Hexagonal La2PdAgGe2 from first principles

The starting structure is a calculated one from the Open Quantum Materials Database.

Our DFT code relaxed the cell in r2SCAN, with our DFT code's soft PAW datasets, plane waves to 500 eV, Gaussian smearing of 0.1 eV. A copy was also relaxed with PBEsol (our DFT code).

Computing times, on virtual CPUs of a shared AMD EPYC server
Method | k-points | One run
r2SCAN (our DFT code) | 10×10×5 | 49 s on 1 CPU
PBEsol (our DFT code) | 10×10×5 | 26 s on 1 CPU
r2SCAN+SOC (our DFT code) | 10×10×5 | 1.7 min on 1 CPU
MS-B86bl (VASP) | 10×10×5 | not given
HISS (our DFT code) | 8×8×4 | 65 s on 4 CPUs
HSE06 (our DFT code) | 8×8×4 | 69 s on 4 CPUs
One run is the wall time to compute the 6-atom cell from scratch, at fixed geometry with those k-points, plus any analysis of its bands, orbitals and charges, which differs between methods.

The plasma energy is the unscreened one, from the bands' slopes on the Fermi surface, which was sampled on a fine grid of its own, and not on the k-mesh. It is not the plasmon's energy, which is shifted by transitions between bands. Among metals that have been measured, Drude fits to optical data mostly come within 10% of such values for simple and noble metals. They are up to about 40% lower for transition metals and their compounds, and lower still for strongly correlated ones. The mean over directions is a root mean square, and can be far from the value in any one direction: here the values in the basal plane and along c differ by a factor of up to 3.7. The product ρλ of resistivity and mean free path follows from the Fermi surface alone, which was sampled on a fine grid of its own, and not on the k-mesh. It assumes one mean free path λ for all electrons, and gives neither ρ nor λ by itself. The smaller it is, the less resistivity a thin film's or wire's surfaces add. As a guide to real films it is rough: among metals that have been measured, fits to resistivity against thickness match it for some, and are larger for most, at times tenfold. The mean over directions is a harmonic one, and can be far from the value in any one direction: here the values in the basal plane and along c differ more than tenfold.

data_La2PdAgGe2
_symmetry_space_group_name_H-M 'P-6m2'
_symmetry_Int_Tables_number 187
_cell_length_a 4.42
_cell_length_b 4.42
_cell_length_c 8.434
_cell_angle_alpha 90
_cell_angle_beta 90
_cell_angle_gamma 120
loop_
_atom_site_label
_atom_site_fract_x
_atom_site_fract_y
_atom_site_fract_z
Ge1 0.3333 0.6667 0.5
Ge2 0.6667 0.3333 0
Pd1 0.3333 0.6667 0
Ag1 0.6667 0.3333 0.5
La1 0 0 0.24

Formation energy (eV/atom): r2SCAN gives −0.855, PBEsol gives −0.790
Volume per atom (Å³): r2SCAN gives 23.78, PBEsol gives 22.89
Drude plasma energy (mean over directions), in eV: r2SCAN gives 3.03, PBEsol gives 2.83
Resistivity times mean free path, ρλ (mean over directions), in 10⁻¹⁶ Ω m²: r2SCAN gives 27.7, PBEsol gives 24.9

It has no band gap in r2SCAN, and the states at the Fermi level are mainly Ge p and La d. It has none in HISS or HSE06 either.

At 0 K, PBEsol finds it unstable, with imaginary vibration at the zone centre (down to 37i cm⁻¹).